Relaxed structures from a DFT study of interstitial C in Sc2O3 (Ia-3)

They can include metastable forms and reference structures, such as a clean host or a free molecule. Learned potentials proposed many of the starting structures, and made any amorphous part.

A periodic cell (CO48Sc32, charge +1, net moment 1 μB), relaxed in HSE06:
81
Lattice="0 0 -9.8336 0 9.8336 0 9.8336 0 0" pbc="T T T"
Sc 9.78 0.179 -9.807
O 3.598 1.315 -8.955
O 6.27 3.667 -8.926
O 1.371 6.293 -8.883
O 8.498 8.597 -8.88
O 8.645 1.584 -8.626
O 0.922 3.594 -8.595
O 5.871 6.323 -8.561
O 4.01 8.422 -8.587
O 6.15 0.935 -8.46
O 3.61 3.999 -8.473
O 8.53 5.868 -8.464
O 1.319 8.928 -8.116
Sc 4.933 2.503 -7.768
C 0.996 0.403 -7.73
Sc 9.759 7.31 -7.672
Sc 7.703 0.039 -7.4
Sc 2.102 4.92 -7.396
Sc 7.016 4.92 -7.4
Sc 3.154 9.832 -7.394
Sc 9.763 2.49 -7.166
Sc 4.951 7.346 -7.021
O 1.303 0.603 -6.386
O 8.545 3.99 -6.346
O 3.625 5.852 -6.318
O 6.216 8.905 -6.32
O 3.999 1.42 -6.205
O 5.869 3.537 -6.235
O 0.938 6.266 -6.204
O 8.867 8.426 -6.182
O 8.503 1.295 -5.895
O 1.38 3.524 -5.933
O 6.313 6.205 -5.869
O 3.609 8.524 -5.834
Sc 2.503 2.134 -4.9
Sc 7.39 2.814 -4.95
Sc 0.012 4.891 -4.927
Sc 4.922 4.919 -4.938
Sc 2.467 7.029 -4.927
Sc 7.377 7.708 -4.919
Sc 4.96 9.826 -4.885
Sc 9.766 9.787 -4.847
O 6.339 1.295 -3.999
O 3.517 3.625 -4.006
O 8.473 6.207 -3.992
O 1.388 8.537 -3.945
O 0.953 1.394 -3.699
O 8.89 3.531 -3.663
O 6.209 3.983 -3.556
O 3.987 6.303 -3.642
O 5.877 8.451 -3.63
O 3.639 0.953 -3.534
O 1.303 5.855 -3.542
O 8.546 8.872 -3.503
Sc 4.925 2.475 -2.834
Sc 0.022 7.371 -2.784
Sc 2.106 0.013 -2.455
Sc 7.04 0.012 -2.466
Sc 2.815 4.922 -2.476
Sc 7.718 4.943 -2.491
Sc 0.004 2.5 -2.152
Sc 4.93 7.381 -2.135
O 8.55 0.99 -1.422
O 1.295 4.002 -1.414
O 6.206 5.881 -1.404
O 3.632 8.889 -1.422
O 5.839 1.386 -1.348
O 3.983 3.548 -1.317
O 8.885 6.338 -1.303
O 0.945 8.499 -1.205
O 1.381 1.333 -0.987
O 8.444 3.675 -0.996
O 3.51 6.229 -0.962
O 6.33 8.561 -0.962
Sc 4.949 0.021 -0.063
Sc 7.3 2.198 -0.086
Sc 2.493 7.71 -0.051
Sc 2.455 2.816 -0.01
Sc 4.906 4.948 -0.021
Sc 0.003 4.954 -0.044
Sc 7.385 7.06 -0.018

A periodic cell (CO48Sc32), relaxed in HSE06:
81
Lattice="0 0 -9.8336 0 9.8336 0 9.8336 0 0" pbc="T T T"
Sc 2.454 2.803 -9.827
Sc 9.81 0.194 -9.713
O 3.658 1.338 -9
O 6.271 3.674 -8.933
O 1.374 6.278 -8.886
O 8.477 8.596 -8.877
O 8.641 1.625 -8.639
O 0.929 3.597 -8.594
O 5.87 6.327 -8.562
O 4.018 8.438 -8.594
O 6.174 0.935 -8.464
O 3.613 4.001 -8.467
O 8.534 5.875 -8.465
O 1.296 8.896 -8.146
Sc 4.95 2.497 -7.775
C 1.033 0.45 -7.73
Sc 9.774 7.335 -7.671
Sc 7.729 0.045 -7.396
Sc 3.056 0.067 -7.447
Sc 2.095 4.914 -7.394
Sc 7.03 4.919 -7.4
Sc 9.817 2.398 -7.179
Sc 4.934 7.375 -7.029
O 1.3 0.598 -6.3
O 8.55 3.983 -6.342
O 3.62 5.856 -6.321
O 6.22 8.908 -6.324
O 4.007 1.442 -6.218
O 5.875 3.545 -6.239
O 0.937 6.264 -6.203
O 8.859 8.412 -6.171
O 8.49 1.29 -5.882
O 1.389 3.523 -5.927
O 6.307 6.208 -5.872
O 3.599 8.527 -5.834
Sc 7.397 2.818 -4.959
Sc 2.487 2.101 -4.915
Sc 0.011 4.878 -4.938
Sc 4.916 4.918 -4.947
Sc 2.467 7.041 -4.934
Sc 7.369 7.705 -4.918
Sc 4.944 9.829 -4.915
Sc 9.774 9.783 -4.853
O 6.335 1.298 -4.006
O 3.513 3.618 -4.011
O 8.469 6.2 -3.994
O 1.386 8.531 -3.932
O 0.94 1.386 -3.675
O 8.89 3.525 -3.658
O 6.205 3.985 -3.559
O 3.984 6.299 -3.644
O 5.865 8.453 -3.638
O 3.632 0.945 -3.543
O 1.301 5.851 -3.541
O 8.54 8.861 -3.498
Sc 4.917 2.466 -2.844
Sc 0.024 7.372 -2.779
Sc 7.043 0.012 -2.47
Sc 2.812 4.917 -2.475
Sc 7.718 4.942 -2.495
Sc 2.099 0.006 -2.44
Sc 0 2.485 -2.137
Sc 4.921 7.386 -2.139
O 8.547 0.988 -1.415
O 5.839 1.381 -1.358
O 1.295 3.999 -1.406
O 6.201 5.881 -1.409
O 3.634 8.891 -1.419
O 3.988 3.553 -1.321
O 8.886 6.334 -1.302
O 0.951 8.494 -1.204
O 1.385 1.332 -0.981
O 8.439 3.68 -1.001
O 3.505 6.233 -0.958
O 6.335 8.553 -0.974
Sc 4.965 0.012 -0.055
Sc 7.302 2.199 -0.098
Sc 0.001 4.947 -0.032
Sc 4.901 4.952 -0.019
Sc 7.387 7.057 -0.017
Sc 2.483 7.726 -0.024

A periodic cell (CO48Sc32, charge +4), relaxed in DD-RSH-CAM:
81
Lattice="0 0 -9.8336 0 9.8336 0 9.8336 0 0" pbc="T T T"
Sc 7.318 2.088 -9.832
Sc 2.525 2.816 -9.817
Sc 9.814 4.972 -9.806
Sc 7.355 7.057 -9.808
Sc 0.003 9.774 -9.811
Sc 4.943 9.819 -9.83
O 1.39 6.252 -8.956
O 3.553 1.298 -8.903
O 6.31 3.617 -8.913
O 8.452 8.544 -8.879
O 8.899 1.391 -8.561
O 5.862 6.294 -8.553
O 6.228 0.935 -8.462
O 3.659 3.991 -8.494
O 3.982 8.447 -8.547
O 1.019 3.598 -8.356
O 8.55 5.87 -8.431
O 1.297 8.897 -8.436
Sc 4.943 2.455 -7.781
Sc 9.831 7.392 -7.772
Sc 2.231 5.097 -7.579
Sc 7.015 4.928 -7.404
Sc 2.83 9.818 -7.404
Sc 7.696 9.806 -7.4
Sc 9.763 2.397 -7.101
Sc 4.937 7.374 -7.042
O 1.347 1.028 -6.269
O 4.081 1.338 -6.25
O 8.536 3.969 -6.264
O 3.64 5.86 -6.301
O 0.996 6.255 -6.283
O 6.23 8.876 -6.3
O 5.832 3.531 -6.243
O 8.908 8.383 -6.216
O 8.47 1.263 -5.867
O 6.321 6.205 -5.869
O 3.537 8.532 -5.869
O 0.986 3.37 -5.117
Sc 2.75 2.022 -4.987
Sc 7.227 2.739 -5.043
Sc 9.685 5.24 -5.044
Sc 9.81 9.697 -5.03
Sc 4.945 4.948 -4.923
Sc 2.502 7.035 -4.911
Sc 7.329 7.728 -4.907
Sc 4.952 9.758 -4.924
C 0.355 2.799 -4.198
O 6.273 1.269 -3.992
O 3.576 3.612 -4.042
O 1.398 8.63 -3.956
O 8.386 6.207 -3.916
O 0.793 1.719 -3.692
O 9.156 3.331 -3.691
O 3.575 0.935 -3.554
O 6.338 3.93 -3.564
O 1.234 5.894 -3.583
O 3.96 6.287 -3.621
O 5.867 8.431 -3.62
O 8.562 8.905 -3.564
Sc 4.956 2.463 -2.799
Sc 0.001 7.413 -2.764
Sc 2.792 4.93 -2.461
Sc 7.03 9.821 -2.46
Sc 7.648 5.003 -2.366
Sc 2.195 9.748 -2.378
Sc 4.92 7.37 -2.111
Sc 9.809 2.43 -1.753
O 6.203 5.876 -1.389
O 3.648 8.881 -1.389
O 8.538 0.918 -1.341
O 5.859 1.376 -1.308
O 3.966 3.544 -1.335
O 1.282 3.969 -1.302
O 8.88 6.322 -1.263
O 0.975 8.443 -1.28
O 1.407 1.269 -0.956
O 8.429 3.646 -0.952
O 3.533 6.205 -0.959
O 6.305 8.539 -0.952
Sc 4.931 4.921 -0.026
Sc 2.502 7.735 -0.009

A periodic cell (CO48Sc32, charge +3, net moment 1 μB), relaxed in DD-RSH-CAM:
81
Lattice="0 0 -9.8336 0 9.8336 0 9.8336 0 0" pbc="T T T"
Sc 2.511 2.82 -9.807
Sc 9.818 4.956 -9.8
Sc 7.366 7.05 -9.813
Sc 0.01 9.808 -9.811
O 3.549 1.303 -8.894
O 6.317 3.621 -8.907
O 1.399 6.245 -8.937
O 8.469 8.537 -8.896
O 8.907 1.398 -8.559
O 6.221 0.938 -8.472
O 3.659 3.994 -8.48
O 5.866 6.298 -8.55
O 3.982 8.451 -8.547
O 1.009 3.587 -8.355
O 8.553 5.871 -8.431
O 1.303 8.895 -8.44
Sc 4.948 2.456 -7.764
Sc 0 7.393 -7.757
Sc 2.21 5.075 -7.548
Sc 7.023 4.926 -7.392
Sc 2.824 9.826 -7.391
Sc 7.684 9.796 -7.417
Sc 9.759 2.401 -7.036
Sc 4.931 7.372 -7.038
O 1.329 0.995 -6.277
O 8.531 3.975 -6.271
O 3.638 5.859 -6.294
O 0.992 6.245 -6.259
O 6.218 8.865 -6.304
O 4.053 1.356 -6.235
O 5.847 3.531 -6.23
O 8.91 8.387 -6.212
O 8.358 1.209 -5.937
O 6.321 6.207 -5.865
O 3.539 8.536 -5.864
O 1.043 3.393 -5.153
Sc 7.275 2.747 -5.015
Sc 9.732 5.175 -4.986
Sc 9.795 9.747 -5.011
Sc 2.699 2.043 -4.943
Sc 4.953 4.942 -4.915
Sc 2.497 7.043 -4.903
Sc 7.342 7.727 -4.911
Sc 4.953 9.779 -4.924
C 0.207 2.64 -4.426
O 6.282 1.277 -3.979
O 3.599 3.616 -4.02
O 1.387 8.629 -3.965
O 8.402 6.204 -3.915
O 0.814 1.667 -3.703
O 9.126 3.337 -3.714
O 6.325 3.942 -3.551
O 3.969 6.292 -3.62
O 5.868 8.438 -3.62
O 8.552 8.905 -3.557
O 3.59 0.938 -3.54
O 1.259 5.921 -3.549
Sc 4.961 2.469 -2.796
Sc 0.004 7.419 -2.766
Sc 2.797 4.926 -2.46
Sc 7.033 9.829 -2.454
Sc 7.668 4.989 -2.378
Sc 2.177 9.771 -2.396
Sc 4.922 7.374 -2.11
Sc 0.004 2.457 -1.853
O 8.552 0.935 -1.354
O 6.214 5.873 -1.39
O 3.638 8.889 -1.394
O 5.868 1.381 -1.302
O 3.971 3.543 -1.319
O 1.295 3.985 -1.292
O 8.89 6.319 -1.262
O 0.972 8.457 -1.283
O 1.411 1.288 -0.967
O 8.446 3.644 -0.964
O 3.54 6.211 -0.954
O 6.304 8.541 -0.947
Sc 7.348 2.096 0.001
Sc 4.934 4.92 -0.02
Sc 2.495 7.741 -0.009
Sc 4.936 9.831 0

A periodic cell (CO48Sc32, charge +2), relaxed in DD-RSH-CAM:
81
Lattice="0 0 -9.8336 0 9.8336 0 9.8336 0 0" pbc="T T T"
Sc 7.327 2.077 -9.787
Sc 0.018 4.958 -9.815
Sc 7.382 7.024 -9.821
Sc 2.488 7.7 -9.815
Sc 9.832 9.741 -9.783
Sc 4.935 9.818 -9.822
O 3.54 1.289 -8.899
O 6.304 3.61 -8.884
O 1.389 6.224 -8.917
O 8.451 8.518 -8.866
O 0.944 3.514 -8.618
O 8.912 1.37 -8.534
O 3.649 3.974 -8.496
O 5.883 6.288 -8.545
O 3.984 8.45 -8.535
O 6.213 0.93 -8.44
O 8.562 5.854 -8.426
O 1.306 8.881 -8.423
Sc 4.914 2.461 -7.761
Sc 0.018 7.368 -7.739
Sc 7.044 4.917 -7.379
Sc 2.197 4.959 -7.448
Sc 2.817 9.83 -7.376
Sc 7.718 9.824 -7.373
Sc 0.037 2.474 -7.059
Sc 4.947 7.38 -7.035
O 3.665 5.896 -6.307
O 6.228 8.881 -6.273
O 1.306 0.965 -6.238
O 4.014 1.384 -6.234
O 5.832 3.539 -6.239
O 8.561 3.948 -6.23
O 1.025 6.369 -6.25
O 8.894 8.42 -6.206
O 1.543 3.675 -6.069
O 8.44 1.271 -5.867
O 6.331 6.203 -5.869
O 3.547 8.555 -5.869
Sc 2.588 2.208 -5.051
Sc 0.124 5.023 -5.066
Sc 7.225 2.738 -5.02
Sc 9.781 9.748 -5.009
Sc 4.935 4.954 -4.915
Sc 2.51 7.069 -4.92
Sc 7.364 7.691 -4.899
Sc 4.905 9.808 -4.911
O 6.237 1.274 -3.983
C 0.072 3 -4.005
O 3.571 3.658 -3.991
O 8.488 6.109 -3.964
O 1.388 8.657 -3.949
O 0.72 1.924 -3.724
O 3.511 0.989 -3.559
O 6.26 3.955 -3.563
O 1.326 5.917 -3.57
O 3.991 6.317 -3.624
O 5.867 8.441 -3.614
O 8.546 8.873 -3.545
O 8.761 3.054 -3.427
Sc 4.905 2.463 -2.811
Sc 0.01 7.367 -2.806
Sc 2.807 4.929 -2.47
Sc 7.021 9.819 -2.453
Sc 7.681 4.948 -2.413
Sc 2.206 9.742 -2.38
Sc 4.939 7.357 -2.106
Sc 9.796 2.397 -1.675
O 1.285 3.972 -1.382
O 6.225 5.853 -1.394
O 3.657 8.868 -1.382
O 8.523 0.869 -1.287
O 5.855 1.369 -1.3
O 3.979 3.543 -1.319
O 8.879 6.306 -1.298
O 0.98 8.403 -1.275
O 1.421 1.227 -0.957
O 8.421 3.637 -0.882
O 3.555 6.205 -0.943
O 6.31 8.527 -0.937
Sc 2.511 2.815 -0.006
Sc 4.937 4.909 -0.014

A periodic cell (CO48Sc32, charge +1, net moment 1 μB), relaxed in DD-RSH-CAM:
81
Lattice="0 0 -9.8336 0 9.8336 0 9.8336 0 0" pbc="T T T"
Sc 9.775 0.176 -9.816
O 3.603 1.313 -8.947
O 6.265 3.663 -8.922
O 1.37 6.299 -8.882
O 8.502 8.596 -8.88
O 8.645 1.576 -8.627
O 0.921 3.603 -8.592
O 5.871 6.316 -8.559
O 4.008 8.429 -8.582
O 6.153 0.938 -8.464
O 3.607 3.994 -8.478
O 8.528 5.874 -8.467
O 1.322 8.932 -8.113
Sc 4.932 2.501 -7.766
C 0.99 0.401 -7.728
Sc 9.764 7.316 -7.673
Sc 7.702 0.039 -7.401
Sc 2.104 4.92 -7.396
Sc 7.016 4.923 -7.4
Sc 3.152 9.826 -7.389
Sc 9.754 2.498 -7.171
Sc 4.953 7.344 -7.021
O 1.307 0.599 -6.389
O 8.539 3.989 -6.341
O 3.624 5.854 -6.312
O 6.22 8.903 -6.314
O 3.994 1.411 -6.207
O 5.87 3.543 -6.238
O 0.938 6.259 -6.208
O 8.863 8.427 -6.184
O 8.506 1.298 -5.899
O 1.374 3.519 -5.935
O 6.307 6.208 -5.87
O 3.618 8.521 -5.838
Sc 2.505 2.137 -4.898
Sc 7.389 2.814 -4.948
Sc 0.009 4.894 -4.928
Sc 4.923 4.918 -4.936
Sc 2.467 7.028 -4.926
Sc 7.377 7.708 -4.919
Sc 4.962 9.826 -4.885
Sc 9.77 9.785 -4.857
O 6.331 1.298 -3.996
O 3.524 3.623 -4.001
O 8.474 6.21 -3.988
O 1.383 8.532 -3.943
O 0.958 1.387 -3.7
O 8.888 3.538 -3.661
O 6.212 3.981 -3.56
O 3.985 6.298 -3.638
O 5.88 8.458 -3.627
O 3.637 0.956 -3.539
O 1.305 5.857 -3.548
O 8.546 8.875 -3.513
Sc 4.926 2.475 -2.83
Sc 0.019 7.371 -2.786
Sc 2.107 0.012 -2.456
Sc 7.043 0.013 -2.467
Sc 2.813 4.922 -2.475
Sc 7.718 4.941 -2.489
Sc 0.003 2.501 -2.155
Sc 4.931 7.381 -2.136
O 8.546 0.994 -1.419
O 1.296 3.999 -1.408
O 6.209 5.884 -1.399
O 3.632 8.889 -1.416
O 5.845 1.384 -1.347
O 3.978 3.551 -1.318
O 8.883 6.333 -1.306
O 0.952 8.503 -1.207
O 1.372 1.335 -0.991
O 8.449 3.673 -0.997
O 3.519 6.231 -0.964
O 6.325 8.56 -0.964
Sc 4.949 0.023 -0.061
Sc 7.303 2.199 -0.082
Sc 2.498 7.708 -0.053
Sc 2.452 2.813 -0.007
Sc 4.906 4.944 -0.022
Sc 0.002 4.957 -0.044
Sc 7.385 7.06 -0.019

A periodic cell (CO48Sc32), relaxed in DD-RSH-CAM:
81
Lattice="0 0 -9.8336 0 9.8336 0 9.8336 0 0" pbc="T T T"
Sc 2.452 2.801 -9.825
Sc 9.808 0.194 -9.721
O 3.662 1.34 -8.994
O 6.268 3.671 -8.928
O 1.373 6.284 -8.883
O 8.484 8.598 -8.876
O 8.638 1.618 -8.641
O 0.926 3.605 -8.591
O 5.87 6.321 -8.558
O 4.011 8.441 -8.593
O 6.178 0.94 -8.469
O 3.61 3.997 -8.473
O 8.531 5.878 -8.471
O 1.298 8.898 -8.143
Sc 4.947 2.495 -7.772
C 1.033 0.452 -7.729
Sc 9.775 7.338 -7.673
Sc 7.722 0.042 -7.397
Sc 3.058 0.061 -7.442
Sc 2.097 4.913 -7.394
Sc 7.028 4.925 -7.396
Sc 9.81 2.405 -7.183
Sc 4.935 7.378 -7.028
O 1.305 0.594 -6.3
O 8.542 3.982 -6.336
O 3.619 5.857 -6.316
O 6.224 8.906 -6.316
O 4 1.434 -6.22
O 5.877 3.549 -6.242
O 0.94 6.259 -6.208
O 8.856 8.414 -6.175
O 8.493 1.291 -5.891
O 1.382 3.519 -5.93
O 6.298 6.213 -5.872
O 3.604 8.519 -5.833
Sc 7.397 2.815 -4.957
Sc 2.489 2.106 -4.915
Sc 0.007 4.881 -4.941
Sc 4.916 4.917 -4.945
Sc 2.469 7.032 -4.929
Sc 7.37 7.707 -4.92
Sc 4.944 9.826 -4.917
Sc 9.777 9.782 -4.862
O 6.324 1.3 -4.005
O 3.52 3.615 -4.006
O 8.471 6.205 -3.987
O 1.38 8.524 -3.932
O 0.947 1.379 -3.677
O 8.889 3.533 -3.657
O 6.21 3.982 -3.565
O 3.986 6.293 -3.637
O 5.87 8.46 -3.633
O 3.628 0.948 -3.548
O 1.3 5.85 -3.546
O 8.539 8.863 -3.505
Sc 4.918 2.468 -2.843
Sc 0.022 7.372 -2.779
Sc 7.046 0.017 -2.471
Sc 2.81 4.917 -2.475
Sc 7.718 4.94 -2.493
Sc 2.097 0.004 -2.442
Sc 0 2.483 -2.143
Sc 4.924 7.387 -2.136
O 8.546 0.992 -1.409
O 5.842 1.378 -1.359
O 1.296 3.994 -1.404
O 6.208 5.885 -1.402
O 3.634 8.891 -1.415
O 3.983 3.556 -1.323
O 8.882 6.331 -1.303
O 0.958 8.496 -1.204
O 1.38 1.335 -0.984
O 8.446 3.678 -1.001
O 3.516 6.233 -0.961
O 6.331 8.555 -0.976
Sc 4.963 0.014 -0.051
Sc 7.301 2.199 -0.098
Sc 4.903 4.949 -0.02
Sc 0.006 4.951 -0.034
Sc 7.385 7.062 -0.013
Sc 2.489 7.722 -0.028

A periodic cell (CO48Sc32, charge +2), relaxed in DD-RSH-CAM:
81
Lattice="0 0 -9.8336 0 9.8336 0 9.8336 0 0" pbc="T T T"
Sc 2.507 2.84 -9.786
Sc 4.897 4.933 -9.821
Sc 0 5.006 -9.783
Sc 7.345 7.053 -9.815
Sc 2.453 7.723 -9.819
Sc 9.816 9.793 -9.814
O 3.53 1.305 -8.884
O 6.293 3.628 -8.899
O 1.378 6.232 -8.866
O 8.447 8.528 -8.916
O 8.891 1.401 -8.617
O 6.184 0.944 -8.494
O 0.921 3.548 -8.535
O 5.848 6.301 -8.538
O 3.953 8.461 -8.546
O 3.622 3.989 -8.44
O 8.528 5.87 -8.424
O 1.272 8.898 -8.426
Sc 4.918 2.458 -7.76
Sc 9.815 7.383 -7.736
Sc 2.118 4.929 -7.374
Sc 7.015 4.923 -7.377
Sc 2.793 9.831 -7.379
Sc 7.635 9.791 -7.446
Sc 9.797 2.444 -7.059
Sc 4.887 7.37 -7.036
O 3.607 5.869 -6.274
O 6.166 8.858 -6.306
O 1.274 0.968 -6.231
O 4.002 1.379 -6.239
O 5.819 3.534 -6.234
O 8.527 3.954 -6.24
O 0.935 6.329 -6.204
O 8.805 8.382 -6.25
O 8.294 1.242 -6.067
O 1.393 3.647 -5.869
O 6.287 6.194 -5.868
O 3.502 8.545 -5.868
Sc 7.247 2.71 -5.052
Sc 9.714 9.726 -5.067
Sc 2.609 2.18 -5.021
Sc 0.051 5.001 -5.01
Sc 4.929 4.944 -4.911
Sc 2.47 7.057 -4.9
Sc 7.321 7.681 -4.921
Sc 4.897 9.796 -4.916
O 6.261 1.261 -3.994
C 9.762 1.911 -4.009
O 3.597 3.643 -3.984
O 1.347 8.64 -3.965
O 8.447 6.096 -3.95
O 9.111 2.986 -3.727
O 3.573 0.963 -3.563
O 6.323 3.931 -3.559
O 3.967 6.31 -3.613
O 5.842 8.435 -3.624
O 8.511 8.834 -3.57
O 1.286 5.876 -3.545
O 1.074 1.864 -3.429
Sc 4.93 2.455 -2.809
Sc 9.824 7.383 -2.801
Sc 2.814 4.927 -2.452
Sc 7.027 9.825 -2.472
Sc 7.626 5.012 -2.38
Sc 2.153 9.802 -2.412
Sc 4.894 7.393 -2.105
Sc 0.037 2.517 -1.676
O 8.551 0.946 -1.382
O 6.177 5.882 -1.382
O 3.608 8.899 -1.393
O 5.853 1.374 -1.315
O 3.98 3.546 -1.296
O 1.308 4.045 -1.288
O 8.855 6.346 -1.273
O 0.954 8.444 -1.293
O 8.414 3.686 -0.962
O 1.412 1.28 -0.884
O 3.522 6.222 -0.938
O 6.28 8.548 -0.946
Sc 4.898 0.005 -0.012
Sc 7.324 2.101 -0.004

A periodic cell (CO48Sc32, charge +3, atomic moments summing to 0.7 μB), relaxed in r2SCAN:
81
Lattice="0 0 -9.8336 0 9.8336 0 9.8336 0 0" pbc="T T T"
Sc 7.329 2.098 -9.8
Sc 2.483 2.824 -9.829
Sc 9.821 4.942 -9.811
Sc 2.466 7.705 -9.816
Sc 0.015 9.804 -9.794
O 3.507 1.29 -8.913
O 6.296 3.625 -8.899
O 1.372 6.212 -8.906
O 8.422 8.518 -8.94
O 0.923 3.515 -8.56
O 5.845 6.312 -8.555
O 3.977 8.444 -8.557
O 6.169 0.921 -8.459
O 3.619 3.988 -8.462
O 8.831 1.346 -8.369
O 8.534 5.853 -8.43
O 1.278 8.885 -8.416
Sc 4.884 2.461 -7.765
Sc 9.829 7.359 -7.76
Sc 7.631 9.689 -7.527
Sc 7.009 4.927 -7.391
Sc 2.148 4.959 -7.418
Sc 2.814 9.827 -7.393
Sc 0.071 2.513 -7.028
Sc 4.906 7.382 -7.04
O 1.298 0.936 -6.283
O 8.504 3.922 -6.287
O 3.623 5.883 -6.315
O 8.84 8.483 -6.256
O 6.188 8.899 -6.295
O 3.996 1.392 -6.223
O 5.763 3.557 -6.236
O 0.918 6.377 -6.206
O 1.485 3.717 -5.923
O 6.307 6.208 -5.861
O 3.498 8.547 -5.863
O 8.77 1.49 -5.174
Sc 2.554 2.167 -5.011
Sc 7.128 2.867 -4.954
Sc 0.03 5 -5.01
Sc 0.122 9.556 -4.998
Sc 4.88 4.971 -4.923
Sc 2.491 7.017 -4.911
Sc 7.341 7.706 -4.901
Sc 4.877 9.804 -4.908
C 9.622 2.262 -4.442
O 6.251 1.29 -4.019
O 3.538 3.646 -3.98
O 8.433 6.12 -3.97
O 1.455 8.541 -3.91
O 0.72 1.56 -3.712
O 9.008 3.252 -3.706
O 3.971 6.321 -3.623
O 5.862 8.447 -3.623
O 3.52 0.974 -3.54
O 6.23 3.978 -3.536
O 1.273 5.831 -3.548
O 8.588 8.841 -3.541
Sc 4.876 2.448 -2.793
Sc 0 7.331 -2.762
Sc 2.798 4.92 -2.455
Sc 7.048 9.828 -2.464
Sc 7.663 4.965 -2.405
Sc 2.155 9.777 -2.382
Sc 4.911 7.379 -2.111
Sc 9.829 2.461 -1.857
O 1.277 3.99 -1.365
O 6.191 5.854 -1.409
O 3.622 8.889 -1.4
O 8.544 0.926 -1.305
O 5.863 1.389 -1.308
O 3.971 3.527 -1.294
O 8.867 6.3 -1.278
O 0.931 8.428 -1.253
O 1.397 1.275 -0.952
O 8.411 3.632 -0.959
O 6.305 8.547 -0.953
O 3.52 6.207 -0.943
Sc 4.9 4.921 -0.003
Sc 7.338 7.012 -0.012
Sc 4.904 9.832 -0.021

A periodic cell (CO48Sc32, charge +1, atomic moments summing to 0.7 μB), relaxed in r2SCAN:
81
Lattice="0 0 -9.8336 0 9.8336 0 9.8336 0 0" pbc="T T T"
Sc 4.917 0.024 -9.83
Sc 7.347 2.104 -9.796
Sc 2.504 2.854 -9.816
Sc 0.018 4.981 -9.803
Sc 7.382 7.052 -9.825
Sc 2.474 7.753 -9.831
Sc 9.825 9.801 -9.79
O 3.53 1.315 -8.88
O 6.327 3.645 -8.88
O 1.387 6.267 -8.92
O 8.441 8.55 -8.874
O 0.933 3.54 -8.602
O 8.908 1.409 -8.537
O 3.67 4.013 -8.474
O 5.879 6.327 -8.548
O 3.986 8.467 -8.546
O 6.2 0.95 -8.43
O 8.56 5.878 -8.414
O 1.296 8.92 -8.406
Sc 4.918 2.484 -7.727
Sc 0.011 7.385 -7.714
Sc 2.198 5.01 -7.454
Sc 2.816 0.033 -7.357
Sc 7.708 0.006 -7.37
Sc 7.059 4.931 -7.367
Sc 0.04 2.484 -7.048
Sc 4.942 7.408 -7.033
O 8.596 3.969 -6.254
O 3.676 5.911 -6.31
O 6.206 8.911 -6.282
O 1.294 0.975 -6.249
O 3.992 1.434 -6.199
O 5.86 3.547 -6.216
O 0.986 6.349 -6.203
O 8.868 8.407 -6.206
O 1.589 3.707 -6.104
O 8.428 1.267 -5.878
O 6.344 6.216 -5.864
O 3.526 8.578 -5.858
Sc 2.49 2.246 -4.98
Sc 7.307 2.752 -4.994
Sc 0.182 4.89 -4.969
Sc 9.786 9.756 -4.989
Sc 4.893 0.012 -4.904
Sc 4.951 4.959 -4.913
Sc 2.497 7.064 -4.911
Sc 7.372 7.7 -4.891
O 6.277 1.282 -3.977
O 3.586 3.68 -3.994
O 8.498 6.119 -3.984
O 1.4 8.617 -3.968
C 0.407 2.814 -3.92
O 0.607 1.466 -3.618
O 8.927 3.205 -3.602
O 4.005 6.336 -3.622
O 5.853 8.453 -3.618
O 3.53 1.011 -3.532
O 6.29 3.967 -3.543
O 1.33 5.901 -3.526
O 8.542 8.864 -3.521
Sc 4.921 2.477 -2.819
Sc 0.013 7.371 -2.81
Sc 2.818 4.928 -2.461
Sc 7.031 0.006 -2.449
Sc 7.715 4.963 -2.43
Sc 2.13 9.822 -2.418
Sc 4.923 7.396 -2.102
Sc 0 2.478 -1.757
O 6.226 5.875 -1.415
O 3.628 8.929 -1.407
O 8.527 0.913 -1.318
O 5.851 1.41 -1.29
O 4.005 3.549 -1.304
O 1.312 4.044 -1.328
O 8.892 6.344 -1.284
O 0.947 8.448 -1.277
O 1.429 1.285 -0.908
O 8.412 3.673 -0.902
O 3.545 6.231 -0.931
O 6.307 8.561 -0.924
Sc 4.949 4.936 -0.011
